Relaxed structures: GeMoN2F4

In GeMoN2F4, every Ge atom was replaced by Si or Ti. Each began in the structure of GeMoN2F4, and the atoms and the lattice relaxed within its symmetry.

SiMoN2F4 (Amm2), held on the lattice of GeMoN2F4, relaxed in PBE+D3(BJ) (GPAW):
{"group": "Amm2", "cell": {"a": 5.841, "b": 8.179, "c": 5.02}, "sites": [["F", "4d", 0, 0.1802, 0.5966], ["F", "4e", 0.5, 0.1558, 0.3876], ["Mo", "2a", 0, 0, 0.8199], ["N", "4c", 0.2507, 0, 0.0103], ["Si", "2b", 0.5, 0, 0.191]]}
